Relaxed structures: GeSc2SeTe3

One point defect at a time was put into a sheet of GeSc2SeTe3: Ge vacancy; Se vacancy; Te vacancy (site 2 of 3). The perfect cell has 28 atoms. Its lattice was held, and the atoms relaxed.

A sheet of GeSc2SeTe3, relaxed in PBEsol (Quantum ESPRESSO):
28
Lattice="7.8954 0 0 -3.9477 6.8376 0 0 0 24.0286" pbc="T T F"
Te 0 0 6.835
Te 3.948 0 6.835
Te -1.974 3.419 6.835
Te 1.974 3.419 6.835
Sc 1.974 1.14 8.451
Sc 5.922 1.14 8.451
Sc 0 4.558 8.451
Sc 3.948 4.558 8.451
Te 0 2.279 10.357
Te 3.948 2.279 10.357
Te -1.974 5.698 10.357
Te 1.974 5.698 10.357
Sc 0 0 12.202
Sc 3.948 0 12.202
Sc -1.974 3.419 12.202
Sc 1.974 3.419 12.202
Te 1.974 1.14 13.889
Te 5.922 1.14 13.889
Te 0 4.558 13.889
Te 3.948 4.558 13.889
Ge 0 2.279 16.242
Ge 3.948 2.279 16.242
Ge -1.974 5.698 16.242
Ge 1.974 5.698 16.242
Se 0 0 17.513
Se 3.948 0 17.513
Se -1.974 3.419 17.513
Se 1.974 3.419 17.513

A neutral Ge vacancy in a sheet of GeSc2SeTe3, 28-atom cell, relaxed in PBEsol (Quantum ESPRESSO):
27
Lattice="7.8954 0 0 -3.9477 6.8376 0 0 0 24.0286" pbc="T T F"
Te 0 0.014 6.833
Te 3.948 0 6.843
Te -1.961 3.412 6.833
Te 1.961 3.412 6.833
Sc 3.948 4.558 8.435
Sc 1.979 1.137 8.465
Sc 5.916 1.137 8.465
Sc 0 4.564 8.465
Te 0 2.279 10.362
Te 3.948 2.302 10.358
Te -1.994 5.686 10.358
Te 1.994 5.686 10.358
Sc 0 0.022 12.238
Sc 3.948 0 12.206
Sc -1.955 3.408 12.238
Sc 1.955 3.408 12.238
Te 1.997 1.126 13.885
Te 5.898 1.126 13.885
Te 0 4.586 13.885
Te 3.948 4.558 13.937
Ge 3.948 2.427 16.375
Ge -2.102 5.624 16.375
Ge 2.102 5.624 16.375
Se 3.948 0 17.384
Se 0 0.056 17.368
Se -1.926 3.391 17.368
Se 1.926 3.391 17.368

A neutral Se vacancy in a sheet of GeSc2SeTe3, 28-atom cell, relaxed in PBEsol (Quantum ESPRESSO):
27
Lattice="7.8954 0 0 -3.9477 6.8376 0 0 0 24.0286" pbc="T T F"
Te 0 0 6.889
Te 3.948 0.003 6.895
Te 1.976 3.417 6.895
Te 5.919 3.417 6.895
Sc 1.966 1.135 8.512
Sc 5.929 1.135 8.512
Sc 0 4.558 8.502
Sc 3.948 4.567 8.512
Te 0 2.29 10.418
Te 3.948 2.279 10.373
Te -1.965 5.693 10.418
Te 1.965 5.693 10.418
Sc 0 0 12.208
Sc 3.948 0.053 12.188
Sc 2.02 3.392 12.188
Sc 5.876 3.392 12.188
Te 1.98 1.143 13.926
Te 5.915 1.143 13.926
Te 3.948 4.551 13.926
Te 0 4.558 14.036
Ge 3.948 2.279 16.086
Ge 0 2.526 16.081
Ge -1.76 5.575 16.081
Ge 1.76 5.575 16.081
Se -1.927 3.446 17.436
Se 1.927 3.446 17.436
Se 0 6.783 17.436

A neutral Te vacancy (site 2 of 3) in a sheet of GeSc2SeTe3, 28-atom cell, spin-polarized, relaxed in PBEsol (Quantum ESPRESSO):
27
Lattice="7.8954 0 0 -3.9477 6.8376 0 0 0 24.0286" pbc="T T F"
Te 0 0.022 6.885
Te 3.948 0 6.939
Te -1.955 3.408 6.885
Te 1.955 3.408 6.885
Sc 1.959 1.148 8.51
Sc 5.936 1.148 8.51
Sc 0 4.542 8.51
Sc 3.948 4.558 8.463
Te 3.948 2.284 10.361
Te -1.978 5.696 10.361
Te 1.978 5.696 10.361
Sc 0 0.035 12.161
Sc 3.948 0 12.194
Sc -1.943 3.401 12.161
Sc 1.943 3.401 12.161
Te 3.948 4.558 13.778
Te 1.959 1.148 13.854
Te 5.936 1.148 13.854
Te 0 4.542 13.854
Ge 0 2.279 16.225
Ge 3.948 2.281 16.226
Ge -1.975 5.697 16.226
Ge 1.975 5.697 16.226
Se 0 0.007 17.5
Se 3.948 0 17.5
Se -1.968 3.415 17.5
Se 1.968 3.415 17.5
